Crystal record: HfIrAs (F-43m)

This crystal was modelled from TiIrAs (F-43m) by replacing Ti by Hf.

r2SCAN: meta-GGA DFT (VASP), gave the structure
HSE06: hybrid DFT (VASP), relaxed for itself
PBEsol: plane-wave DFT (Quantum ESPRESSO), relaxed for itself
MACE-MPA-0: machine-learned potential, relaxed for itself

Computing times, on virtual CPUs of a shared Intel Xeon server
Method | k-points | One run
r2SCAN (VASP) | 9×9×9 | not given
PBEsol (Quantum ESPRESSO) | 9×9×9 | 2.8 min on 1 CPU
MS0 (VASP) | 9×9×9 | not given
SCAN (GPAW) | 9×9×9 | not given
HSE12s (VASP) | 4×4×4 | not given
HSE06 (VASP) | 4×4×4 | not given
MACE-MPA-0 | n/a | under 1 s on 1 CPU
One run is the wall time to compute the 3-atom cell from scratch, at fixed geometry with those k-points, plus any analysis of its bands, orbitals and charges, which differs between methods. Semilocal runs correct the energies, forces and stresses of HSE12s (VASP) and HSE06 (VASP) for a coarse k-mesh, and a single run's time leaves them out.

Spin-orbit coupling is left out of the properties listed below, though the crystal holds Ir. The HSE06 k-mesh is coarse, which can put its gap about 0.1 eV off.

Property | r2SCAN | HSE06 | PBEsol | MACE-MPA-0
Band gap (eV) | 0.00 | 0.38 | 0.00 | n/a
Formation energy (eV/atom) | −1.035 | −1.137 | −0.871 | −0.838
Volume per atom (Å³) | 18.83 | 18.55 | 18.74 | 19.18
Bulk modulus (GPa) | n/a | n/a | 174 | 183
Harmonic-mean electron mass (m_e) | n/a | 0.068 | n/a | n/a
Harmonic-mean hole mass (m_e) | n/a | 0.15 | n/a | n/a
Shear modulus (GPa) | n/a | n/a | 62 | 57
Debye temperature from elasticity (K) | n/a | n/a | 272 | 264
Highest TO phonon at Γ (cm⁻¹) | n/a | n/a | 179 | 165

It has no band gap in r2SCAN.

At 0 K, PBEsol finds no imaginary vibration at the zone centre.

The crystal is cubic (F-43m). Its primitive cell in JSON:
{"lattice_angstrom": [[0.0, 3.0454, 3.0454], [3.0454, 0.0, 3.0454], [3.0454, 3.0454, 0.0]], "species": ["Hf", "As", "Ir"], "fractional": [[0.0, 0.0, 0.0], [0.5, 0.5, 0.5], [0.75, 0.75, 0.75]]}